Relaxed structures: WO3

In WO3, every W atom was replaced by Mo, Re or Os. Each began in the structure of WO3, and the atoms and the lattice relaxed within its symmetry.

WO3 (P6/mmm), relaxed in r2SCAN (our DFT code):
{"group": "P6/mmm", "cell": {"a": 3.604, "c": 3.772}, "sites": [["O", "1b", 0, 0, 0.5], ["O", "2c", "1/3", "2/3", 0], ["W", "1a", 0, 0, 0]]}

WO3 (P6/mmm), relaxed in PBEsol (our DFT code):
{"group": "P6/mmm", "cell": {"a": 3.6, "c": 3.775}, "sites": [["O", "1b", 0, 0, 0.5], ["O", "2c", "1/3", "2/3", 0], ["W", "1a", 0, 0, 0]]}

WO3 (P6/mmm), relaxed in PBEsol+SOC (VASP):
{"group": "P6/mmm", "cell": {"a": 3.602, "c": 3.783}, "sites": [["O", "1b", 0, 0, 0.5], ["O", "2c", "1/3", "2/3", 0], ["W", "1a", 0, 0, 0]]}

WO3 (P6/mmm), relaxed in TM (VASP):
{"group": "P6/mmm", "cell": {"a": 3.631, "c": 3.796}, "sites": [["O", "1b", 0, 0, 0.5], ["O", "2c", "1/3", "2/3", 0], ["W", "1a", 0, 0, 0]]}

WO3 (P6/mmm), relaxed in r2SCAN+SOC (our DFT code):
{"group": "P6/mmm", "cell": {"a": 3.603, "c": 3.77}, "sites": [["O", "1b", 0, 0, 0.5], ["O", "2c", "1/3", "2/3", 0], ["W", "1a", 0, 0, 0]]}

WO3 (P6/mmm), relaxed in HISS (our DFT code):
{"group": "P6/mmm", "cell": {"a": 3.566, "c": 3.741}, "sites": [["O", "1b", 0, 0, 0.5], ["O", "2c", "1/3", "2/3", 0], ["W", "1a", 0, 0, 0]]}

WO3 (P6/mmm), relaxed in HSE06 (our DFT code):
{"group": "P6/mmm", "cell": {"a": 3.585, "c": 3.759}, "sites": [["O", "1b", 0, 0, 0.5], ["O", "2c", "1/3", "2/3", 0], ["W", "1a", 0, 0, 0]]}

MoO3 (P6/mmm), unstable to distortion according to a learned potential, relaxed in PBEsol+SOC (VASP):
{"group": "P6/mmm", "cell": {"a": 3.596, "c": 3.75}, "sites": [["Mo", "1a", 0, 0, 0], ["O", "1b", 0, 0, 0.5], ["O", "2c", "1/3", "2/3", 0]]}

MoO3 (P6/mmm), unstable to distortion according to a learned potential, relaxed in TM (VASP):
{"group": "P6/mmm", "cell": {"a": 3.628, "c": 3.778}, "sites": [["Mo", "1a", 0, 0, 0], ["O", "1b", 0, 0, 0.5], ["O", "2c", "1/3", "2/3", 0]]}

MoO3 (P6/mmm), unstable to distortion according to a learned potential, relaxed in r2SCAN+SOC (our DFT code):
{"group": "P6/mmm", "cell": {"a": 3.606, "c": 3.758}, "sites": [["Mo", "1a", 0, 0, 0], ["O", "1b", 0, 0, 0.5], ["O", "2c", "1/3", "2/3", 0]]}

MoO3 (P6/mmm), unstable to distortion according to a learned potential, relaxed in HSE06 (our DFT code):
{"group": "P6/mmm", "cell": {"a": 3.578, "c": 3.734}, "sites": [["Mo", "1a", 0, 0, 0], ["O", "1b", 0, 0, 0.5], ["O", "2c", "1/3", "2/3", 0]]}

ReO3 (P6/mmm), relaxed in r2SCAN (our DFT code):
{"group": "P6/mmm", "cell": {"a": 3.569, "c": 3.722}, "sites": [["O", "1b", 0, 0, 0.5], ["O", "2c", "1/3", "2/3", 0], ["Re", "1a", 0, 0, 0]]}

ReO3 (P6/mmm), relaxed in PBEsol (our DFT code):
{"group": "P6/mmm", "cell": {"a": 3.562, "c": 3.724}, "sites": [["O", "1b", 0, 0, 0.5], ["O", "2c", "1/3", "2/3", 0], ["Re", "1a", 0, 0, 0]]}

ReO3 (P6/mmm), relaxed in PBEsol+SOC (VASP):
{"group": "P6/mmm", "cell": {"a": 3.577, "c": 3.744}, "sites": [["O", "1b", 0, 0, 0.5], ["O", "2c", "1/3", "2/3", 0], ["Re", "1a", 0, 0, 0]]}

ReO3 (P6/mmm), relaxed in TM (VASP):
{"group": "P6/mmm", "cell": {"a": 3.592, "c": 3.76}, "sites": [["O", "1b", 0, 0, 0.5], ["O", "2c", "1/3", "2/3", 0], ["Re", "1a", 0, 0, 0]]}

ReO3 (P6/mmm), relaxed in r2SCAN+SOC (our DFT code):
{"group": "P6/mmm", "cell": {"a": 3.571, "c": 3.721}, "sites": [["O", "1b", 0, 0, 0.5], ["O", "2c", "1/3", "2/3", 0], ["Re", "1a", 0, 0, 0]]}

ReO3 (P6/mmm), relaxed in HSE06 (our DFT code):
{"group": "P6/mmm", "cell": {"a": 3.546, "c": 3.702}, "sites": [["O", "1b", 0, 0, 0.5], ["O", "2c", "1/3", "2/3", 0], ["Re", "1a", 0, 0, 0]]}

OsO3 (P6/mmm), unstable to distortion according to a learned potential, relaxed in r2SCAN (our DFT code):
{"group": "P6/mmm", "cell": {"a": 3.605, "c": 3.676}, "sites": [["O", "1b", 0, 0, 0.5], ["O", "2c", "1/3", "2/3", 0], ["Os", "1a", 0, 0, 0]]}

OsO3 (P6/mmm), unstable to distortion according to a learned potential, relaxed in PBEsol (our DFT code):
{"group": "P6/mmm", "cell": {"a": 3.595, "c": 3.679}, "sites": [["O", "1b", 0, 0, 0.5], ["O", "2c", "1/3", "2/3", 0], ["Os", "1a", 0, 0, 0]]}

OsO3 (P6/mmm), unstable to distortion according to a learned potential, relaxed in PBEsol+SOC (VASP):
{"group": "P6/mmm", "cell": {"a": 3.607, "c": 3.7}, "sites": [["O", "1b", 0, 0, 0.5], ["O", "2c", "1/3", "2/3", 0], ["Os", "1a", 0, 0, 0]]}

OsO3 (P6/mmm), unstable to distortion according to a learned potential, relaxed in TM (VASP):
{"group": "P6/mmm", "cell": {"a": 3.625, "c": 3.712}, "sites": [["O", "1b", 0, 0, 0.5], ["O", "2c", "1/3", "2/3", 0], ["Os", "1a", 0, 0, 0]]}

OsO3 (P6/mmm), unstable to distortion according to a learned potential, relaxed in r2SCAN+SOC (our DFT code):
{"group": "P6/mmm", "cell": {"a": 3.604, "c": 3.682}, "sites": [["O", "1b", 0, 0, 0.5], ["O", "2c", "1/3", "2/3", 0], ["Os", "1a", 0, 0, 0]]}

OsO3 (P6/mmm), unstable to distortion according to a learned potential, relaxed in HISS (our DFT code):
{"group": "P6/mmm", "cell": {"a": 3.54, "c": 3.639}, "sites": [["O", "1b", 0, 0, 0.5], ["O", "2c", "1/3", "2/3", 0], ["Os", "1a", 0, 0, 0]]}

OsO3 (P6/mmm), unstable to distortion according to a learned potential, relaxed in HSE06 (our DFT code):
{"group": "P6/mmm", "cell": {"a": 3.578, "c": 3.648}, "sites": [["O", "1b", 0, 0, 0.5], ["O", "2c", "1/3", "2/3", 0], ["Os", "1a", 0, 0, 0]]}

ReO3 (P6/mmm), held on the lattice of WO3, relaxed in r2SCAN (our DFT code):
{"group": "P6/mmm", "cell": {"a": 3.604, "c": 3.771}, "sites": [["O", "1b", 0, 0, 0.5], ["O", "2c", "1/3", "2/3", 0], ["Re", "1a", 0, 0, 0]]}

ReO3 (P6/mmm), held on the lattice of WO3, relaxed in PBEsol (our DFT code):
{"group": "P6/mmm", "cell": {"a": 3.6, "c": 3.775}, "sites": [["O", "1b", 0, 0, 0.5], ["O", "2c", "1/3", "2/3", 0], ["Re", "1a", 0, 0, 0]]}

ReO3 (P6/mmm), held on the lattice of WO3, relaxed in PBEsol+SOC (VASP):
{"group": "P6/mmm", "cell": {"a": 3.601, "c": 3.783}, "sites": [["O", "1b", 0, 0, 0.5], ["O", "2c", "1/3", "2/3", 0], ["Re", "1a", 0, 0, 0]]}

ReO3 (P6/mmm), held on the lattice of WO3, relaxed in TM (VASP):
{"group": "P6/mmm", "cell": {"a": 3.631, "c": 3.795}, "sites": [["O", "1b", 0, 0, 0.5], ["O", "2c", "1/3", "2/3", 0], ["Re", "1a", 0, 0, 0]]}

ReO3 (P6/mmm), held on the lattice of WO3, relaxed in r2SCAN+SOC (our DFT code):
{"group": "P6/mmm", "cell": {"a": 3.604, "c": 3.77}, "sites": [["O", "1b", 0, 0, 0.5], ["O", "2c", "1/3", "2/3", 0], ["Re", "1a", 0, 0, 0]]}

ReO3 (P6/mmm), held on the lattice of WO3, relaxed in HSE06 (our DFT code):
{"group": "P6/mmm", "cell": {"a": 3.585, "c": 3.759}, "sites": [["O", "1b", 0, 0, 0.5], ["O", "2c", "1/3", "2/3", 0], ["Re", "1a", 0, 0, 0]]}
